Relaxed structures: WVS3Te

Sheets with different numbers of (001) layers were taken from layered WVS3Te, stacked as in the bulk. Indices refer to the conventional cell of the ordered crystal (Pmn21). Each sheet stands free in vacuum, and its atoms and in-plane lattice relaxed.

A sheet of WVS3Te (Pmn21), 1 layer, relaxed in PBE+D3(BJ) (VASP):
6
Lattice="3.2566 0 0 0 5.6114 0 0 0 16.419" pbc="T T F"
Te 0 5.169 6.493
S 1.628 2.436 6.901
W 1.628 0.602 8.413
V 0 3.252 8.401
S 0 5.157 9.827
S 1.628 2.443 9.912

A sheet of WVS3Te (Pmn21), 2 layers, relaxed in PBE+D3(BJ) (VASP):
12
Lattice="3.2502 0 0 0 5.5993 0 0 0 22.6036" pbc="T T F"
Te 0 5.139 6.477
S 1.625 2.417 6.888
W 1.625 0.582 8.395
V 0 3.234 8.394
S 0 5.13 9.808
S 1.625 2.421 9.899
Te 1.625 0.456 12.699
S 0 3.186 13.09
V 1.625 2.377 14.595
W 0 5.008 14.612
S 1.625 0.473 16.028
S 0 3.174 16.116
